Relaxed structures: MoSSe

In a sheet of MoSSe, every Mo atom was replaced by Nb, Sn or Re. Each began in the structure of MoSSe, and the atoms and the in-plane lattice relaxed within its symmetry.

A sheet of ReSSe, unstable to distortion according to a learned potential, relaxed in PBE (GPAW):
3
Lattice="3.1256 0 0 -1.5628 2.7069 0 0 0 16.2185" pbc="T T F"
Se 1.563 0.902 6.366
Re 0 1.805 8.258
S 1.563 0.902 9.792

A sheet of NbSSe, held on the lattice of MoSSe, relaxed in PBE (GPAW):
3
Lattice="3.2502 0 0 -1.6251 2.8147 0 0 0 16.2418" pbc="T T F"
Se 1.625 0.938 6.443
Nb 0 1.876 8.224
S 1.625 0.938 9.786
